Relaxed structures: BN

Films of BN with (10-10) faces were cut to different thicknesses. Each has the bulk's composition, and bare surfaces. The in-plane lattice was held at the bulk's, and all atoms relaxed.

The (10-10) surface of BN (P63mc), 4.4 Å film, relaxed in PBEsol (GPAW):
8
Lattice="2.5402 0 0 0 4.2019 0 0 0 15.9357" pbc="T T F"
N 0 0.605 6.011
B 0 2.022 6.012
N 1.27 2.706 6.011
B 1.27 4.123 6.012
N 1.27 0.605 9.925
B 1.27 2.022 9.924
N 0 2.706 9.925
B 0 4.123 9.924

The (10-10) surface of BN (P63mc), 6.6 Å film, relaxed in PBEsol (GPAW):
12
Lattice="2.5402 0 0 0 4.2019 0 0 0 18.1374" pbc="T T F"
N 0 0.517 5.546
B 0 1.934 5.547
N 1.27 2.618 5.545
B 1.27 4.035 5.547
B 0 0.095 9.069
N 1.27 0.779 9.069
B 1.27 2.196 9.069
N 0 2.88 9.069
N 0 0.517 12.592
B 0 1.934 12.59
N 1.27 2.618 12.591
B 1.27 4.035 12.59
